Relaxed structures: Y3NbRu4

In Y3NbRu4, one Ru atom in 16 (8-fold site) was replaced by Co, Ni or Ir. All runs used one cell of 32 atoms, in which the atoms and the lattice relaxed.

Y3NbRu4 (P4/mmm), relaxed in PBEsol:
{"group": "P4/mmm", "cell": {"a": 3.27, "c": 13.46}, "sites": [["Nb", "1b", 0, 0, 0.5], ["Ru", "2h", 0.5, 0.5, 0.1285], ["Ru", "2h", 0.5, 0.5, 0.3923], ["Y", "1a", 0, 0, 0], ["Y", "2g", 0, 0, 0.2518]]}

Y3NbRu4 (P4/mmm), relaxed in r2SCAN+rVV10:
{"group": "P4/mmm", "cell": {"a": 3.29, "c": 13.539}, "sites": [["Nb", "1b", 0, 0, 0.5], ["Ru", "2h", 0.5, 0.5, 0.1284], ["Ru", "2h", 0.5, 0.5, 0.3926], ["Y", "1a", 0, 0, 0], ["Y", "2g", 0, 0, 0.2518]]}

Co substituting for Ru (8-fold site) in Y3NbRu4 (P4/mmm), 1 in 16, relaxed in r2SCAN:
{"group": "I4mm", "cell": {"a": 6.594, "c": 27.164}, "sites": [["Co", "2a", 0, 0, 0.3143], ["Nb", "8c", 0.2499, 0.2499, 0.9999], ["Ru", "2a", 0, 0, 0.0533], ["Ru", "2a", 0, 0, 0.1859], ["Ru", "2a", 0, 0, 0.4463], ["Ru", "2a", 0, 0, 0.5534], ["Ru", "2a", 0, 0, 0.6863], ["Ru", "2a", 0, 0, 0.8144], ["Ru", "2a", 0, 0, 0.946], ["Ru", "4b", 0, 0.5, 0.0534], ["Ru", "4b", 0, 0.5, 0.186], ["Ru", "4b", 0, 0.5, 0.3144], ["Ru", "4b", 0, 0.5, 0.4462], ["Y", "8c", 0.2493, 0.2493, 0.3757], ["Y", "8c", 0.2496, 0.2496, 0.2501], ["Y", "8c", 0.2497, 0.2497, 0.6243]]}

Co substituting for Ru (8-fold site) in Y3NbRu4 (P4/mmm), 1 in 16, relaxed in PBEsol:
{"group": "I4mm", "cell": {"a": 6.532, "c": 26.893}, "sites": [["Co", "2a", 0, 0, 0.3144], ["Nb", "8c", 0.2499, 0.2499, 0.9999], ["Ru", "2a", 0, 0, 0.0536], ["Ru", "2a", 0, 0, 0.1857], ["Ru", "2a", 0, 0, 0.4461], ["Ru", "2a", 0, 0, 0.5538], ["Ru", "2a", 0, 0, 0.6863], ["Ru", "2a", 0, 0, 0.8145], ["Ru", "2a", 0, 0, 0.9456], ["Ru", "4b", 0, 0.5, 0.0537], ["Ru", "4b", 0, 0.5, 0.186], ["Ru", "4b", 0, 0.5, 0.3144], ["Ru", "4b", 0, 0.5, 0.4458], ["Y", "8c", 0.2491, 0.2491, 0.3757], ["Y", "8c", 0.2494, 0.2494, 0.2501], ["Y", "8c", 0.2497, 0.2497, 0.6243]]}

Co substituting for Ru (8-fold site) in Y3NbRu4 (P4/mmm), 1 in 16, relaxed in r2SCAN+rVV10:
{"group": "I4mm", "cell": {"a": 6.572, "c": 27.058}, "sites": [["Co", "2a", 0, 0, 0.3142], ["Nb", "8c", 0.2499, 0.2499, 0.9999], ["Ru", "2a", 0, 0, 0.0535], ["Ru", "2a", 0, 0, 0.1858], ["Ru", "2a", 0, 0, 0.4461], ["Ru", "2a", 0, 0, 0.5535], ["Ru", "2a", 0, 0, 0.6863], ["Ru", "2a", 0, 0, 0.8144], ["Ru", "2a", 0, 0, 0.9459], ["Ru", "4b", 0, 0.5, 0.0536], ["Ru", "4b", 0, 0.5, 0.186], ["Ru", "4b", 0, 0.5, 0.3144], ["Ru", "4b", 0, 0.5, 0.446], ["Y", "8c", 0.2492, 0.2492, 0.3757], ["Y", "8c", 0.2495, 0.2495, 0.2501], ["Y", "8c", 0.2497, 0.2497, 0.6243]]}

Ni substituting for Ru (8-fold site) in Y3NbRu4 (P4/mmm), 1 in 16, relaxed in r2SCAN:
{"group": "I4mm", "cell": {"a": 6.598, "c": 27.189}, "sites": [["Nb", "8c", 0.2499, 0.2499, 0.5001], ["Ni", "2a", 0, 0, 0.3135], ["Ru", "2a", 0, 0, 0.0529], ["Ru", "2a", 0, 0, 0.1858], ["Ru", "2a", 0, 0, 0.4467], ["Ru", "2a", 0, 0, 0.5536], ["Ru", "2a", 0, 0, 0.6863], ["Ru", "2a", 0, 0, 0.8145], ["Ru", "2a", 0, 0, 0.9458], ["Ru", "4b", 0, 0.5, 0.0533], ["Ru", "4b", 0, 0.5, 0.1861], ["Ru", "4b", 0, 0.5, 0.3145], ["Ru", "4b", 0, 0.5, 0.4461], ["Y", "8c", 0.2495, 0.2495, 0.7497], ["Y", "8c", 0.2498, 0.2498, 0.6244], ["Y", "8c", 0.2499, 0.2499, 0.376]]}

Ni substituting for Ru (8-fold site) in Y3NbRu4 (P4/mmm), 1 in 16, relaxed in PBEsol:
{"group": "I4mm", "cell": {"a": 6.536, "c": 26.922}, "sites": [["Nb", "8c", 0.2499, 0.2499, 0.5001], ["Ni", "2a", 0, 0, 0.3135], ["Ru", "2a", 0, 0, 0.0532], ["Ru", "2a", 0, 0, 0.1857], ["Ru", "2a", 0, 0, 0.4464], ["Ru", "2a", 0, 0, 0.5539], ["Ru", "2a", 0, 0, 0.6864], ["Ru", "2a", 0, 0, 0.8145], ["Ru", "2a", 0, 0, 0.9454], ["Ru", "4b", 0, 0.5, 0.0537], ["Ru", "4b", 0, 0.5, 0.1861], ["Ru", "4b", 0, 0.5, 0.3146], ["Ru", "4b", 0, 0.5, 0.4458], ["Y", "8c", 0.2497, 0.2497, 0.7497], ["Y", "8c", 0.2498, 0.2498, 0.376], ["Y", "8c", 0.2498, 0.2498, 0.6243]]}

Ni substituting for Ru (8-fold site) in Y3NbRu4 (P4/mmm), 1 in 16, relaxed in r2SCAN+rVV10:
{"group": "I4mm", "cell": {"a": 6.574, "c": 27.083}, "sites": [["Nb", "8c", 0.25, 0.25, 0.5001], ["Ni", "2a", 0, 0, 0.3135], ["Ru", "2a", 0, 0, 0.0532], ["Ru", "2a", 0, 0, 0.1858], ["Ru", "2a", 0, 0, 0.4465], ["Ru", "2a", 0, 0, 0.5538], ["Ru", "2a", 0, 0, 0.6864], ["Ru", "2a", 0, 0, 0.8144], ["Ru", "2a", 0, 0, 0.9457], ["Ru", "4b", 0, 0.5, 0.0535], ["Ru", "4b", 0, 0.5, 0.1861], ["Ru", "4b", 0, 0.5, 0.3145], ["Ru", "4b", 0, 0.5, 0.446], ["Y", "8c", 0.2496, 0.2496, 0.7497], ["Y", "8c", 0.2498, 0.2498, 0.6244], ["Y", "8c", 0.2498, 0.2498, 0.376]]}

Ir substituting for Ru (8-fold site) in Y3NbRu4 (P4/mmm), 1 in 16, relaxed in r2SCAN:
{"group": "I4mm", "cell": {"a": 6.605, "c": 27.215}, "sites": [["Ir", "2a", 0, 0, 0.3141], ["Nb", "8c", 0.25, 0.25, 0.0002], ["Ru", "2a", 0, 0, 0.0536], ["Ru", "2a", 0, 0, 0.1853], ["Ru", "2a", 0, 0, 0.4468], ["Ru", "2a", 0, 0, 0.5534], ["Ru", "2a", 0, 0, 0.6854], ["Ru", "2a", 0, 0, 0.8143], ["Ru", "2a", 0, 0, 0.9467], ["Ru", "4b", 0, 0.5, 0.0534], ["Ru", "4b", 0, 0.5, 0.1857], ["Ru", "4b", 0, 0.5, 0.3144], ["Ru", "4b", 0, 0.5, 0.4465], ["Y", "8c", 0.2493, 0.2493, 0.7496], ["Y", "8c", 0.2494, 0.2494, 0.8761], ["Y", "8c", 0.2498, 0.2498, 0.6241]]}

Ir substituting for Ru (8-fold site) in Y3NbRu4 (P4/mmm), 1 in 16, relaxed in PBEsol:
{"group": "I4mm", "cell": {"a": 6.543, "c": 26.949}, "sites": [["Ir", "2a", 0, 0, 0.314], ["Nb", "8c", 0.25, 0.25, 0.0002], ["Ru", "2a", 0, 0, 0.0539], ["Ru", "2a", 0, 0, 0.1853], ["Ru", "2a", 0, 0, 0.4465], ["Ru", "2a", 0, 0, 0.5538], ["Ru", "2a", 0, 0, 0.6853], ["Ru", "2a", 0, 0, 0.8144], ["Ru", "2a", 0, 0, 0.9464], ["Ru", "4b", 0, 0.5, 0.0538], ["Ru", "4b", 0, 0.5, 0.1856], ["Ru", "4b", 0, 0.5, 0.3144], ["Ru", "4b", 0, 0.5, 0.4462], ["Y", "8c", 0.2493, 0.2493, 0.7496], ["Y", "8c", 0.2494, 0.2494, 0.8762], ["Y", "8c", 0.2498, 0.2498, 0.6241]]}

Ir substituting for Ru (8-fold site) in Y3NbRu4 (P4/mmm), 1 in 16, relaxed in r2SCAN+rVV10:
{"group": "I4mm", "cell": {"a": 6.582, "c": 27.108}, "sites": [["Ir", "2a", 0, 0, 0.314], ["Nb", "8c", 0.25, 0.25, 0.0002], ["Ru", "2a", 0, 0, 0.0538], ["Ru", "2a", 0, 0, 0.1854], ["Ru", "2a", 0, 0, 0.4466], ["Ru", "2a", 0, 0, 0.5536], ["Ru", "2a", 0, 0, 0.6854], ["Ru", "2a", 0, 0, 0.8143], ["Ru", "2a", 0, 0, 0.9465], ["Ru", "4b", 0, 0.5, 0.0536], ["Ru", "4b", 0, 0.5, 0.1857], ["Ru", "4b", 0, 0.5, 0.3143], ["Ru", "4b", 0, 0.5, 0.4464], ["Y", "8c", 0.2493, 0.2493, 0.7496], ["Y", "8c", 0.2494, 0.2494, 0.8762], ["Y", "8c", 0.2498, 0.2498, 0.6241]]}
